Relaxed structures: V2O3

In V2O3, one V atom in 16 (site 1 of 2) was replaced by Mn or Co. All runs used one cell of 40 atoms, in which the atoms and the lattice relaxed.

V2O3 (Ia-3), spin-polarized, relaxed in r2SCAN:
{"group": "Ia-3", "cell": {"a": 9.356}, "sites": [["O", "48e", 0.1069, 0.1526, 0.6214], ["V", "8b", 0.25, 0.25, 0.25], ["V", "24d", 0, 0.25, 0.4697]]}

Mn substituting for V (site 1 of 2) in V2O3 (Ia-3), 1 in 16, spin-polarized, relaxed in r2SCAN:
{"group": "R-3", "cell": {"a": 13.273, "c": 8.098}, "sites": [["Mn", "3b", 0, 0, 0.5], ["O", "18f", 0, 0.2734, 0.2397], ["O", "18f", 0.0074, 0.4809, 0.2566], ["O", "18f", 0.0675, 0.1627, 0.887], ["O", "18f", 0.0732, 0.9117, 0.3808], ["V", "9d", 0, 0.5, 0.5], ["V", "18f", 0.0092, 0.7695, 0.5224], ["V", "18f", 0.075, 0.1789, 0.1463]]}

Mn substituting for V (site 1 of 2) in V2O3 (Ia-3), 1 in 16, spin-polarized, relaxed in PBEsol:
{"group": "R-3", "cell": {"a": 13.165, "c": 8.017}, "sites": [["Mn", "3b", 0, 0, 0.5], ["O", "18f", 0.0008, 0.7263, 0.7651], ["O", "18f", 0.0086, 0.4804, 0.2549], ["O", "18f", 0.0626, 0.163, 0.8878], ["O", "18f", 0.0739, 0.9151, 0.3791], ["V", "9d", 0, 0.5, 0.5], ["V", "18f", 0.0099, 0.7714, 0.5236], ["V", "18f", 0.0708, 0.1782, 0.1435]]}

Co substituting for V (site 1 of 2) in V2O3 (Ia-3), 1 in 16, spin-polarized, relaxed in r2SCAN:
{"group": "R-3", "cell": {"a": 13.244, "c": 8.09}, "sites": [["Co", "3a", 0, 0, 0], ["O", "18f", 0.0001, 0.7265, 0.2595], ["O", "18f", 0.0068, 0.4805, 0.7562], ["O", "18f", 0.0671, 0.1628, 0.387], ["O", "18f", 0.0732, 0.913, 0.8819], ["V", "9e", 0, 0.5, 0], ["V", "18f", 0.0097, 0.7709, 0.0205], ["V", "18f", 0.0745, 0.1784, 0.647]]}

Co substituting for V (site 1 of 2) in V2O3 (Ia-3), 1 in 16, spin-polarized, relaxed in PBEsol:
{"group": "R-3", "cell": {"a": 13.108, "c": 8.002}, "sites": [["Co", "3a", 0, 0, 0], ["O", "18f", 0.0003, 0.7254, 0.2644], ["O", "18f", 0.0081, 0.4805, 0.754], ["O", "18f", 0.0624, 0.1632, 0.3883], ["O", "18f", 0.0725, 0.9156, 0.8798], ["V", "9e", 0, 0.5, 0], ["V", "18f", 0.01, 0.774, 0.0226], ["V", "18f", 0.0696, 0.1766, 0.6459]]}
